Relaxed structures: Al4PAs3

One point defect at a time was put into Al4PAs3: P-on-Al antisite (site 2 of 4); As vacancy (site 3 of 3). The perfect cell has 32 atoms. Its lattice was held, and the atoms relaxed.

Al4PAs3 (Pmn21), relaxed in r2SCAN+D3(BJ) (our DFT code):
{"group": "Pmn2_1", "cell": {"a": 3.963, "b": 15.858, "c": 5.595}, "sites": [["Al", "2a", 0, 0.0584, 0.9894], ["Al", "2a", 0, 0.31, 0.0035], ["Al", "2a", 0, 0.5637, 0.0031], ["Al", "2a", 0, 0.8181, 0.0044], ["As", "2a", 0, 0.1827, 0.2493], ["As", "2a", 0, 0.4369, 0.2507], ["As", "2a", 0, 0.6906, 0.2503], ["P", "2a", 0, 0.9401, 0.2493]]}

A neutral P-on-Al antisite (site 2 of 4) in Al4PAs3 (Pmn21), 32-atom cell, relaxed in r2SCAN (our DFT code):
32
Lattice="3.9791 0 5.6233 -3.9791 0 5.6233 0 -15.9193 0" pbc="T T T"
Al -0.002 -10.99 0.017
Al 0.005 -6.967 0.019
Al 0.005 -2.874 0.025
As 0 -13.011 1.401
As -0.001 -8.977 1.414
As -0.05 -4.924 1.375
P -0.001 -0.941 1.403
Al -1.99 -13.023 2.834
Al 1.99 -13.026 2.832
Al -1.99 -8.982 2.829
Al 1.99 -9.01 2.821
P 1.99 -4.935 2.837
Al -1.99 -4.935 2.861
P -1.99 -14.962 4.214
P 1.99 -14.953 4.212
As -1.99 -10.996 4.222
As 1.99 -11.012 4.221
As -1.99 -6.962 4.225
As 1.99 -7.036 4.247
As -1.99 -2.899 4.216
As 1.99 -2.827 4.236
Al 0.003 -14.984 5.56
Al 0.002 -10.99 5.64
Al -0.005 -6.967 5.642
Al -0.005 -2.874 5.649
As 0 -13.011 7.025
As 0.001 -8.977 7.037
As 0.05 -4.924 6.998
P 0.001 -0.941 7.026
Al -1.99 -0.895 8.363
Al 1.99 -0.92 8.375
Al -0.003 -14.984 11.183

A neutral P-on-Al antisite (site 2 of 4) in Al4PAs3 (Pmn21), 32-atom cell, relaxed in PBEsol (VASP):
32
Lattice="3.98 0 5.6208 -3.98 0 5.6208 0 -15.93 0" pbc="T T T"
Al -0.005 -11.001 0.018
Al 0.001 -6.959 0.027
Al 0.001 -2.876 0.032
As -0.002 -13.029 1.397
As -0.008 -8.979 1.409
As -0.054 -4.921 1.397
P -0.007 -0.942 1.4
Al -1.99 -13.042 2.833
Al 1.99 -13.046 2.829
Al -1.99 -8.989 2.835
Al 1.99 -9.004 2.812
P 1.99 -4.933 2.824
Al -1.99 -4.933 2.884
P -1.99 -14.977 4.214
P 1.99 -14.979 4.205
As -1.99 -11.01 4.221
As 1.99 -11.016 4.211
As -1.99 -6.968 4.236
As 1.99 -6.999 4.224
As -1.99 -2.889 4.225
As 1.99 -2.858 4.212
Al 0.005 -15.003 5.549
Al 0.005 -11.001 5.639
Al -0.001 -6.959 5.648
Al -0.001 -2.876 5.653
As 0.002 -13.029 7.018
As 0.008 -8.979 7.03
As 0.054 -4.921 7.018
P 0.007 -0.942 7.021
Al -1.99 -0.903 8.341
Al 1.99 -0.915 8.367
Al -0.005 -15.003 11.17

A neutral P-on-Al antisite (site 2 of 4) in Al4PAs3 (Pmn21), 32-atom cell, relaxed in r2SCAN+D3(BJ) (our DFT code):
32
Lattice="3.9631 0 5.5952 -3.9631 0 5.5952 0 -15.8577 0" pbc="T T T"
Al -0.003 -10.947 0.017
Al 0.006 -6.938 0.019
Al 0.006 -2.864 0.026
As 0 -12.962 1.394
As -0.002 -8.941 1.406
As -0.048 -4.905 1.37
P -0.001 -0.938 1.397
Al -1.982 -12.973 2.82
Al 1.982 -12.976 2.818
Al 1.982 -8.974 2.805
Al -1.982 -8.947 2.815
Al -1.982 -4.915 2.848
P 1.982 -4.916 2.825
P -1.982 -14.904 4.193
P 1.982 -14.896 4.191
As -1.982 -10.954 4.2
As 1.982 -10.969 4.199
As 1.982 -7.006 4.223
As -1.982 -6.935 4.204
As -1.982 -2.887 4.196
As 1.982 -2.817 4.215
Al 0.003 -14.927 5.531
Al 0.003 -10.947 5.612
Al -0.006 -6.938 5.615
Al -0.006 -2.864 5.621
As 0 -12.962 6.989
As 0.002 -8.941 7.001
As 0.048 -4.905 6.966
P 0.001 -0.938 6.992
Al -1.982 -0.893 8.32
Al 1.982 -0.916 8.332
Al -0.003 -14.927 11.126

A neutral As vacancy (site 3 of 3) in Al4PAs3 (Pmn21), 32-atom cell, spin-polarized, relaxed in r2SCAN (our DFT code):
31
Lattice="3.9791 0 5.6233 -3.9791 0 5.6233 0 -15.9193 0" pbc="T T T"
Al 0.006 -2.9 0.04
Al 0.032 -7.007 0.093
As -0.039 -12.892 1.3
As 0.011 -4.945 1.44
P -0.002 -0.917 1.379
As 0.085 -9.043 1.501
Al -1.99 -4.953 2.858
Al 1.99 -5.04 2.896
Al 1.99 -9.427 3.179
P -1.99 -14.926 4.173
P 1.99 -14.841 4.156
As -1.99 -10.969 4.185
As -1.99 -6.978 4.242
As -1.99 -2.898 4.213
As 1.99 -2.922 4.219
As 1.99 -7.136 4.311
Al -0.003 -14.939 5.532
Al 0.1 -10.858 5.479
Al -0.032 -7.007 5.716
Al -0.006 -2.9 5.663
As 0.039 -12.892 6.923
P 0.002 -0.917 7.002
As -0.085 -9.043 7.124
As -0.011 -4.945 7.064
Al 1.99 -12.978 8.413
Al -1.99 -12.865 8.354
Al 1.99 -8.971 8.411
Al -1.99 -0.892 8.366
Al 1.99 -0.913 8.365
Al -0.1 -10.858 11.103
Al 0.003 -14.939 11.156

A neutral As vacancy (site 3 of 3) in Al4PAs3 (Pmn21), 32-atom cell, spin-polarized, relaxed in PBEsol (VASP):
31
Lattice="3.98 0 5.6208 -3.98 0 5.6208 0 -15.93 0" pbc="T T T"
Al 0.008 -2.891 0.047
Al 0.033 -7.026 0.085
As -0.024 -12.88 1.315
As 0.011 -4.953 1.432
P 0.001 -0.907 1.389
As 0.089 -9.076 1.479
Al 1.99 -5.056 2.896
Al -1.99 -4.957 2.855
Al 1.99 -9.491 3.165
P -1.99 -14.933 4.178
P 1.99 -14.816 4.18
As -1.99 -10.983 4.187
As -1.99 -6.993 4.226
As -1.99 -2.895 4.21
As 1.99 -2.916 4.217
As 1.99 -7.181 4.294
Al 0.135 -10.884 5.436
Al 3.845 -10.884 5.436
Al -0.011 -14.938 5.545
Al -0.033 -7.026 5.706
Al -0.008 -2.891 5.668
As 0.024 -12.88 6.935
P -0.001 -0.907 7.009
As -0.089 -9.076 7.1
As -0.011 -4.953 7.052
Al 1.99 -12.989 8.409
Al -1.99 -12.795 8.418
Al 1.99 -8.993 8.39
Al -1.99 -0.863 8.377
Al 1.99 -0.903 8.364
Al 0.011 -14.938 11.166

A neutral As vacancy (site 3 of 3) in Al4PAs3 (Pmn21), 32-atom cell, spin-polarized, relaxed in r2SCAN+D3(BJ) (our DFT code):
31
Lattice="3.9631 0 5.5952 -3.9631 0 5.5952 0 -15.8577 0" pbc="T T T"
Al 0.006 -2.889 0.04
Al 0.031 -6.984 0.092
As -0.035 -12.838 1.296
As 0.011 -4.928 1.431
P -0.002 -0.911 1.373
As 0.086 -9.014 1.492
Al -1.982 -4.934 2.843
Al 1.982 -5.028 2.883
Al 1.982 -9.42 3.164
P 1.982 -14.767 4.134
P -1.982 -14.867 4.154
As -1.982 -10.927 4.165
As -1.982 -6.952 4.219
As -1.982 -2.887 4.191
As 1.982 -2.909 4.196
As 1.982 -7.126 4.284
Al 0.11 -10.82 5.445
Al 3.854 -10.82 5.445
Al -0.002 -14.877 5.506
Al -0.006 -2.889 5.636
Al -0.031 -6.984 5.687
As 0.035 -12.838 6.892
As -0.011 -4.928 7.027
P 0.002 -0.911 6.968
As -0.086 -9.014 7.087
Al -1.982 -12.775 8.331
Al -1.982 -0.88 8.326
Al 1.982 -0.908 8.323
Al 1.982 -12.928 8.37
Al 1.982 -8.938 8.367
Al 0.002 -14.877 11.101
